Relaxed structures: BeZnSe2

The outermost plane of Se on both faces of a (010) film of BeZnSe2 was replaced by S or Te. The film has 8 atoms in its cell. They relaxed, at the in-plane lattice that an earlier step gave it.

A (010) film of BeZnSe2, about 8 Å thick ({110} on the underlying cubic axes), relaxed in PBEsol (Quantum ESPRESSO):
8
Lattice="5.3791 0 0 0 3.7929 0 0 0 18.545" pbc="T T F"
Se 1.503 1.896 6.318
Zn 0.264 0 6.97
Be 2.521 1.896 8.275
Se 3.795 0 8.482
Se 1.105 1.896 10.063
Be 5.211 0 10.27
Zn 2.954 1.896 11.575
Se 4.193 0 12.227

A (010) film of BeZnSe2, about 8 Å thick ({110} on the underlying cubic axes), relaxed in vdW-DF2 (VASP):
8
Lattice="5.3791 0 0 0 3.7929 0 0 0 18.545" pbc="T T F"
Se 1.576 1.896 6.162
Zn 0.186 0 6.731
Be 2.519 1.896 8.217
Se 3.802 0 8.463
Se 1.113 1.896 10.082
Be 5.209 0 10.328
Zn 2.876 1.896 11.814
Se 4.266 0 12.383

A (010) film of BeZnSe2, about 8 Å thick ({110} on the underlying cubic axes), relaxed in r2SCAN (our DFT code):
8
Lattice="5.3791 0 0 0 3.7929 0 0 0 18.545" pbc="T T F"
Se 1.501 1.896 6.3
Zn 0.25 0 6.926
Be 2.525 1.896 8.26
Se 3.806 0 8.472
Se 1.117 1.896 10.073
Be 5.215 0 10.284
Zn 2.94 1.896 11.619
Se 4.19 0 12.245

A (010) film of BeZnSe2, about 8 Å thick ({110} on the underlying cubic axes), with Te for the outermost Se, relaxed in PBEsol (Quantum ESPRESSO):
8
Lattice="5.3791 0 0 0 3.7929 0 0 0 18.899" pbc="T T F"
Te 1.573 1.896 6.233
Zn 0.154 0 7.087
Be 2.557 1.896 8.454
Se 3.8 0 8.709
Se 1.11 1.896 10.19
Be 5.247 0 10.445
Zn 2.843 1.896 11.812
Te 4.262 0 12.666

A (010) film of BeZnSe2, about 8 Å thick ({110} on the underlying cubic axes), with Te for the outermost Se, relaxed in vdW-DF2 (VASP):
8
Lattice="5.3791 0 0 0 3.7929 0 0 0 18.899" pbc="T T F"
Te 1.641 1.896 6.069
Zn 0.076 0 6.841
Be 2.554 1.896 8.408
Se 3.812 0 8.681
Se 1.122 1.896 10.218
Be 5.244 0 10.49
Zn 2.766 1.896 12.058
Te 4.331 0 12.83

A (010) film of BeZnSe2, about 8 Å thick ({110} on the underlying cubic axes), with Te for the outermost Se, relaxed in r2SCAN (our DFT code):
8
Lattice="5.3791 0 0 0 3.7929 0 0 0 18.899" pbc="T T F"
Te 1.565 1.896 6.21
Zn 0.139 0 7.033
Be 2.564 1.896 8.445
Se 3.816 0 8.694
Se 1.126 1.896 10.205
Be 5.253 0 10.454
Zn 2.829 1.896 11.866
Te 4.255 0 12.689
